Relaxed structures: BaTiO3

In BaTiO3, one Ti atom in 7 was replaced by Gd or Er. All runs used one cell of 35 atoms, in which the atoms and the lattice relaxed.

Gd substituting for Ti in BaTiO3 (R3m), 1 in 7, spin-polarized, relaxed in PBEsol (VASP):
{"group": "R3", "cell": {"a": 15.133, "c": 7.027}, "sites": [["Ba", "3a", 0, 0, 0.0039], ["Ba", "9b", 0.0471, 0.8063, 0.6679], ["Ba", "9b", 0.1423, 0.4266, 0.9983], ["Gd", "3a", 0, 0, 0.504], ["O", "9b", 0.0226, 0.4021, 0.3505], ["O", "9b", 0.0254, 0.8943, 0.3287], ["O", "9b", 0.0683, 0.7122, 0.0078], ["O", "9b", 0.0763, 0.2189, 0.0126], ["O", "9b", 0.1266, 0.0226, 0.6979], ["O", "9b", 0.1653, 0.3363, 0.3467], ["O", "9b", 0.188, 0.7386, 0.6776], ["Ti", "9b", 0.0457, 0.8092, 0.1554], ["Ti", "9b", 0.1395, 0.4233, 0.4949]]}
